Relaxed structures: TlIn

Films of TlIn with (11-20) faces were cut to different thicknesses. Each has the bulk's composition, and bare surfaces. Indices refer to the conventional cell of the ordered crystal (R-3m). On the cubic axes of the simpler crystal in which In and Tl aren't told apart, (11-20) is of the type {110}. The in-plane lattice was held at the bulk's, and all atoms relaxed.

TlIn (R-3m), relaxed in PBE (GPAW):
{"group": "R-3m", "cell": {"a": 3.442, "c": 16.884}, "sites": [["In", "3a", 0, 0, 0], ["Tl", "3b", 0, 0, 0.5]]}

TlIn (R-3m), relaxed in revPBE (SIESTA):
{"group": "R-3m", "cell": {"a": 3.509, "c": 17.235}, "sites": [["In", "3a", 0, 0, 0], ["Tl", "3b", 0, 0, 0.5]]}

The (11-20) surface of TlIn (R-3m), 5.2 Å film, relaxed in PBE (GPAW):
6
Lattice="5.9694 0.0157 0 -1.9989 5.6158 0 0 0 16.476" pbc="T T F"
Tl 2.985 0.008 6.405
In -0.999 2.808 6.571
In 0 0 8.238
Tl 1.985 2.816 8.238
In -0.999 2.808 9.905
Tl 2.985 0.008 10.071

The (11-20) surface of TlIn (R-3m), 5.2 Å film, relaxed in revPBE (SIESTA):
6
Lattice="6.0904 0.0173 0 -2.0383 5.7263 0 0 0 16.476" pbc="T T F"
Tl 3.045 0.009 6.342
In -1.019 2.863 6.528
In 0 0 8.238
Tl 2.026 2.872 8.238
In -1.019 2.863 9.948
Tl 3.045 0.009 10.134

The (11-20) surface of TlIn (R-3m), 7.0 Å film, relaxed in PBE (GPAW):
8
Lattice="5.9694 0.0157 0 -1.9989 5.6158 0 0 0 18.214" pbc="T T F"
Tl 2.985 0.008 6.296
In -0.999 2.808 6.99
In 0 0 7.948
Tl 1.985 2.816 8.331
Tl 2.985 0.008 9.884
In -0.999 2.808 10.266
In 0 0 11.224
Tl 1.985 2.816 11.918

The (11-20) surface of TlIn (R-3m), 7.0 Å film, relaxed in revPBE (SIESTA):
8
Lattice="6.0904 0.0173 0 -2.0383 5.7263 0 0 0 18.214" pbc="T T F"
Tl 3.045 0.009 6.198
In -1.019 2.863 6.994
In 0 0 7.91
Tl 2.026 2.872 8.328
Tl 3.045 0.009 9.886
In -1.019 2.863 10.304
In 0 0 11.22
Tl 2.026 2.872 12.016

The (11-20) surface of TlIn (R-3m), 8.7 Å film, relaxed in PBE (GPAW):
10
Lattice="5.9694 0.0157 0 -1.9989 5.6158 0 0 0 19.952" pbc="T T F"
Tl 2.985 0.008 6.521
In -0.999 2.808 6.822
Tl 1.985 2.816 8.19
In 0 0 8.319
Tl 2.985 0.008 9.976
In -0.999 2.808 9.976
In 0 0 11.633
Tl 1.985 2.816 11.762
In -0.999 2.808 13.13
Tl 2.985 0.008 13.431

The (11-20) surface of TlIn (R-3m), 8.7 Å film, relaxed in revPBE (SIESTA):
10
Lattice="6.0904 0.0173 0 -2.0383 5.7263 0 0 0 19.952" pbc="T T F"
Tl 3.045 0.009 6.409
In -1.019 2.863 6.778
Tl 2.026 2.872 8.151
In 0 0 8.304
Tl 3.045 0.009 9.976
In -1.019 2.863 9.976
In 0 0 11.648
Tl 2.026 2.872 11.801
In -1.019 2.863 13.174
Tl 3.045 0.009 13.543

The (11-20) surface of TlIn (R-3m), 10.4 Å film, relaxed in PBE (GPAW):
12
Lattice="5.9694 0.0157 0 -1.9989 5.6158 0 0 0 21.69" pbc="T T F"
Tl 2.985 0.008 6.525
In -0.999 2.808 7.015
Tl 1.985 2.816 8.229
In 0 0 8.263
Tl 2.985 0.008 9.999
In -0.999 2.808 10.194
In 0 0 11.496
Tl 1.985 2.816 11.691
In -0.999 2.808 13.428
Tl 2.985 0.008 13.461
In 0 0 14.675
Tl 1.985 2.816 15.165

The (11-20) surface of TlIn (R-3m), 10.4 Å film, relaxed in revPBE (SIESTA):
12
Lattice="6.0904 0.0173 0 -2.0383 5.7263 0 0 0 21.69" pbc="T T F"
Tl 3.045 0.009 6.399
In -1.019 2.863 6.989
In 0 0 8.248
Tl 2.026 2.872 8.195
Tl 3.045 0.009 9.967
In -1.019 2.863 10.192
In 0 0 11.498
Tl 2.026 2.872 11.723
In -1.019 2.863 13.442
Tl 3.045 0.009 13.495
In 0 0 14.701
Tl 2.026 2.872 15.291
